Relaxed structures: Fe2Pd9Bi

Hydrostatic pressure was applied to Fe2Pd9Bi. The atoms and the lattice relaxed at each pressure.

Fe2Pd9Bi (I4/mmm), spin-polarized, not the ground state, relaxed in PBEsol:
{"group": "I4/mmm", "cell": {"a": 5.54, "c": 23.397}, "sites": [["Bi", "4e", 0, 0, 0.3367], ["Fe", "2a", 0, 0, 0], ["Fe", "2b", 0, 0, 0.5], ["Fe", "4e", 0, 0, 0.1644], ["Pd", "4c", 0, 0.5, 0], ["Pd", "8f", 0.25, 0.25, 0.25], ["Pd", "8g", 0, 0.5, 0.1654], ["Pd", "16m", 0.2437, 0.2437, 0.0794]]}

Fe2Pd9Bi (I4/mmm), at 2.5 GPa, spin-polarized, not the ground state, relaxed in PBEsol:
{"group": "I4/mmm", "cell": {"a": 5.515, "c": 23.294}, "sites": [["Bi", "4e", 0, 0, 0.3367], ["Fe", "2a", 0, 0, 0], ["Fe", "2b", 0, 0, 0.5], ["Fe", "4e", 0, 0, 0.1645], ["Pd", "4c", 0, 0.5, 0], ["Pd", "8f", 0.25, 0.25, 0.25], ["Pd", "8g", 0, 0.5, 0.1653], ["Pd", "16m", 0.2439, 0.2439, 0.0795]]}

Fe2Pd9Bi (I4/mmm), at 5 GPa, spin-polarized, not the ground state, relaxed in PBEsol:
{"group": "I4/mmm", "cell": {"a": 5.493, "c": 23.198}, "sites": [["Bi", "4e", 0, 0, 0.3366], ["Fe", "2a", 0, 0, 0], ["Fe", "2b", 0, 0, 0.5], ["Fe", "4e", 0, 0, 0.1646], ["Pd", "4c", 0, 0.5, 0], ["Pd", "8f", 0.25, 0.25, 0.25], ["Pd", "8g", 0, 0.5, 0.1653], ["Pd", "16m", 0.244, 0.244, 0.0795]]}

Fe2Pd9Bi (I4/mmm), at 7.5 GPa, spin-polarized, not the ground state, relaxed in PBEsol:
{"group": "I4/mmm", "cell": {"a": 5.471, "c": 23.107}, "sites": [["Bi", "4e", 0, 0, 0.3366], ["Fe", "2a", 0, 0, 0], ["Fe", "2b", 0, 0, 0.5], ["Fe", "4e", 0, 0, 0.1646], ["Pd", "4c", 0, 0.5, 0], ["Pd", "8f", 0.25, 0.25, 0.25], ["Pd", "8g", 0, 0.5, 0.1653], ["Pd", "16m", 0.2441, 0.2441, 0.0795]]}

Fe2Pd9Bi (I4/mmm), at 10 GPa, spin-polarized, not the ground state, relaxed in PBEsol:
{"group": "I4/mmm", "cell": {"a": 5.451, "c": 23.021}, "sites": [["Bi", "4e", 0, 0, 0.3365], ["Fe", "2a", 0, 0, 0], ["Fe", "2b", 0, 0, 0.5], ["Fe", "4e", 0, 0, 0.1647], ["Pd", "4c", 0, 0.5, 0], ["Pd", "8f", 0.25, 0.25, 0.25], ["Pd", "8g", 0, 0.5, 0.1653], ["Pd", "16m", 0.2442, 0.2442, 0.0796]]}
